Orthorhombic RbNa2Bi from first principles

The starting structure is a calculated one from the Alexandria database (agm002347483).

How was it computed?
HSE06: hybrid DFT (our DFT code), gave the structure
r2SCAN: meta-GGA DFT (our DFT code), relaxed for itself
PET-OMat-S: machine-learned potential, relaxed for itself
r2SCAN+rVV10: meta-GGA DFT (our DFT code), relaxed for itself

Computing times, on virtual CPUs of a shared Intel Xeon server
Method | k-points | One run
HSE06 (our DFT code) | 5×4×4 | 70 s on 4 CPUs
HSE06 (VASP) | 3×2×2 | not given
r2SCAN (our DFT code) | 5×4×4 | 71 s on 1 CPU
r2SCAN+rVV10 (our DFT code) | 5×4×4 | 45 s on 1 CPU
OFR2 (VASP) | 5×4×4 | not given
HISS (our DFT code) | 3×2×2 | 76 s on 1 CPU
PET-OMat-S | n/a | under 1 s on 1 CPU
One run is the wall time to compute the 8-atom cell from scratch, at fixed geometry with those k-points, plus any analysis of its bands, orbitals and charges, which differs between methods. Semilocal runs correct the energies, forces and stresses of HSE06 (VASP) for a coarse k-mesh, and a single run's time leaves them out.

Spin-orbit coupling is left out of the properties listed below, though the crystal holds Bi.

Where are the atoms?
The crystal is orthorhombic (Pmmn). Its primitive cell in extended XYZ format, in Å:
8
Lattice="5.4948 0 0 0 7.2885 0 0 0 7.7366" pbc="T T T"
Na 0 5.675 4.719
Na 2.747 5.258 3.017
Na 0 1.614 4.719
Na 2.747 2.031 3.017
Rb 0 0 0.592
Rb 2.747 3.644 7.145
Bi 0 3.644 2.205
Bi 2.747 0 5.531

What does the calculation predict?
Property | HSE06 | r2SCAN | PET-OMat-S | r2SCAN+rVV10
Band gap (eV) | 0.25 | 0.26 | n/a | 0.27
Formation energy (eV/atom) | −0.439 | −0.500 | −0.359 | −0.489
Volume per atom (Å³) | 38.73 | 38.50 | 39.96 | 37.22
Bulk modulus (GPa) | n/a | n/a | 10 | n/a
Shear modulus (GPa) | n/a | n/a | 6 | n/a
Debye temperature from elasticity (K) | n/a | n/a | 124 | n/a

The HSE06 gap is so narrow that the bands may be crossed or inverted. Local-orbital vdW-DF in the program SIESTA disagrees on the band gap, giving 0.00 eV. LDA in the program VASP disagrees on the band gap, giving 0.00 eV.

What is known of its stability?
At 0 K, PBEsol in our DFT code finds no imaginary vibration at the zone centre.